Computed properties of Na7LiS4 (P-43m)

This crystal was built from Li2S (Fm-3m) by replacing 87.5% of the Li by Na in an ordered pattern.

PBEsol: plane-wave DFT (VASP), gave the structure
PET-OMAD-S: machine-learned potential, relaxed for itself
r2SCAN: meta-GGA DFT (GPAW), at the PBEsol geometry

Computing times, on virtual CPUs of a shared server
Method | k-points | One run
PBEsol (VASP) | 5×5×5 | not given
r2SCAN (GPAW) | 5×5×5 | 2 min on 2 CPUs
PET-OMAD-S | n/a | under 1 s on 1 CPU
One run is the wall time to compute the 12-atom cell from scratch, at fixed geometry with those k-points, plus any analysis of its bands, orbitals and charges, which differs between methods.

The formation energy's elemental references include the S8 molecule. The thermal expansion is from quasi-harmonic theory to first order, for the perfect crystal. Against 85 measured crystals, PBEsol's mean coefficient was typically 8% off in insulators and 12% in metals, mostly too low, and one time in ten a quarter off or more. The phonons were computed in supercells, with k-meshes of their own. The learned potential's expansion is only a rough guide: typically 10% off PBEsol's, and at times a third or more.

Band gap (eV): PBEsol gives 2.54, r2SCAN gives 3.21
Formation energy (eV/atom): PBEsol gives −1.081, PET-OMAD-S gives −1.085
Volume per atom (Å³): PBEsol gives 22.05, PET-OMAD-S gives 22.05
Mean linear thermal expansion coefficient at 300 K (10⁻⁶/K): PBEsol gives 26.9, PET-OMAD-S gives 27.5

In PBEsol the gap is direct in this ordered cell; the valence edge is mainly S p; the conduction edge is mainly S s and Na s.

At 0 K, PBEsol finds no imaginary vibration at the zone centre. Its PBEsol energy of mixing from Li2S and Na2S in the Fm-3m structure is +23 meV/atom.

data_Na7LiS4
_symmetry_space_group_name_H-M 'P-43m'
_symmetry_Int_Tables_number 215
_cell_length_a 6.419
_cell_length_b 6.419
_cell_length_c 6.419
_cell_angle_alpha 90
_cell_angle_beta 90
_cell_angle_gamma 90
loop_
_atom_site_label
_atom_site_fract_x
_atom_site_fract_y
_atom_site_fract_z
Na1 0 0.5 0.5
Na2 0 0 0
Na3 0 0 0.5
Li1 0.5 0.5 0.5
S1 0.2576 0.2576 0.7424